Relaxed structures: MgZnSSe

Biaxial strain was applied to MgZnSSe in the (0001) plane. Positive strain is tensile. Indices refer to the conventional cell of the ordered crystal (P3m1). The atoms and the rest of the lattice relaxed, so that the only stress is the imposed one.

MgZnSSe (P3m1), relaxed in PBE (VASP):
{"group": "P3m1", "cell": {"a": 4.033, "c": 6.64}, "sites": [["Mg", "1b", "1/3", "2/3", 0.0118], ["S", "1b", "1/3", "2/3", 0.3837], ["Se", "1c", "2/3", "1/3", 0.8638], ["Zn", "1c", "2/3", "1/3", 0.4906]]}

MgZnSSe (P3m1), -1.5% biaxial strain in the (0001) plane, relaxed in PBE (VASP):
{"group": "P3m1", "cell": {"a": 3.973, "c": 6.708}, "sites": [["Mg", "1b", "1/3", "2/3", 0.0143], ["S", "1b", "1/3", "2/3", 0.3821], ["Se", "1c", "2/3", "1/3", 0.8611], ["Zn", "1c", "2/3", "1/3", 0.4924]]}

MgZnSSe (P3m1), +1.5% biaxial strain in the (0001) plane, relaxed in PBE (VASP):
{"group": "P3m1", "cell": {"a": 4.094, "c": 6.572}, "sites": [["Mg", "1b", "1/3", "2/3", 0.0092], ["S", "1b", "1/3", "2/3", 0.3852], ["Se", "1c", "2/3", "1/3", 0.8666], ["Zn", "1c", "2/3", "1/3", 0.489]]}

MgZnSSe (P3m1), +3% biaxial strain in the (0001) plane, relaxed in PBE (VASP):
{"group": "P3m1", "cell": {"a": 4.154, "c": 6.504}, "sites": [["Mg", "1b", "1/3", "2/3", 0.0065], ["S", "1b", "1/3", "2/3", 0.3865], ["Se", "1c", "2/3", "1/3", 0.8693], ["Zn", "1c", "2/3", "1/3", 0.4876]]}

MgZnSSe (P3m1), +3% biaxial strain in the (0001) plane, other dimensions held, relaxed in PBE (VASP):
{"group": "P3m1", "cell": {"a": 4.154, "c": 6.64}, "sites": [["Mg", "1b", "1/3", "2/3", 0.0083], ["S", "1b", "1/3", "2/3", 0.3846], ["Se", "1c", "2/3", "1/3", 0.8672], ["Zn", "1c", "2/3", "1/3", 0.4899]]}
